Magnetic moments of Gd2Fe5B2C2 (C2/m)

The starting structure is that of Pr2Ni5B4 (C2/m), with Pr replaced by Gd, Ni replaced by Fe, and the B on one of its sites replaced by C.

VASP relaxed the atoms and the lattice in PBE+U, with PBE PAW potentials (B, C, Fe_pv, Gd), a 520 eV cutoff, Gaussian smearing of 0.1 eV, U = 6 eV on Gd f and 7×7×5 k-points along the computed cell's own vectors. The spins are collinear and spin–orbit coupling is left out, so no moment has an orbital part. An atom's moment is the part within a sphere round it, so the atoms' moments needn't add up to the cell's. In a test, such moments on V to Ni lay typically 0.2 to 0.4 μB from measured ordered moments. In a test, a search of spin orders like the one below ended with antiparallel spins for three in four known antiferromagnets, and with parallel ones for seven in eight ferromagnets.

Computing times, on virtual CPUs of a shared Intel Xeon server
Method | k-points | Work | Runs | Total CPU time
PBE+U (VASP) | 7×7×5 | 1 cell of 11 atoms, relaxed | 8 | 20 h
A total includes any relaxation, mostly from another method's geometry, and further runs for band edges, spin states, other properties or references, whose cells and meshes can differ.

The PBE+U formation energy is against the pure elements, each relaxed by the same method, and has no fitted corrections. In a test on known compounds, such values lay typically 0.05 eV per atom from measured enthalpies, and over 0.18 in one case of ten. It doesn't show whether the crystal is stable against other compounds.

The crystal is monoclinic (C2/m). Its 11-atom cell in JSON:
{"lattice_angstrom": [[4.8209, -2.4718, -0.1647], [4.8209, 2.4718, -0.1647], [-4.0814, 0.0, 5.664]], "species": ["B", "B", "C", "C", "Fe", "Fe", "Fe", "Fe", "Fe", "Gd", "Gd"], "fractional": [[0.3958, 0.3958, 0.851], [0.6042, 0.6042, 0.149], [0.7754, 0.7754, 0.1681], [0.2246, 0.2246, 0.8319], [0.1649, 0.6706, 0.1233], [0.6706, 0.1649, 0.1233], [0.8351, 0.3294, 0.8767], [0.3294, 0.8351, 0.8767], [0.0, 0.0, 0.5], [0.2805, 0.2805, 0.366], [0.7195, 0.7195, 0.634]]}

Spin moments in μB, in the same order of atoms:
PBE+U: 0.01 0.01 0.02 0.02 −1.68 −1.68 −1.68 −1.68 −2.03 7.03 7.03

Net spin moment of the 11-atom cell: PBE+U gives 6.39 μB
Formation energy: PBE+U gives −0.193 eV/atom
Volume: PBE+U gives 11.97 Å³ per atom

In PBE+U the state given has antiparallel spins that don't cancel, and no gap or one of under 0.1 eV. Its spins started with sizes of 3 μB on Fe and 7 μB on Gd. The crystal was first relaxed from a start with the spin of Gd opposed to those of the 3d metals, and two other patterns of signs were then tried at that geometry. The first state is the one given. The nearest other had parallel spins, with a net moment of 21.79 μB for this cell, and lay 53 meV per atom of Fe or Gd above it. An order that wasn't tried may lie lower. The relaxation kept the symmetry of the atoms and their starting spins. Any distortions of under 0.02 Å were then averaged out.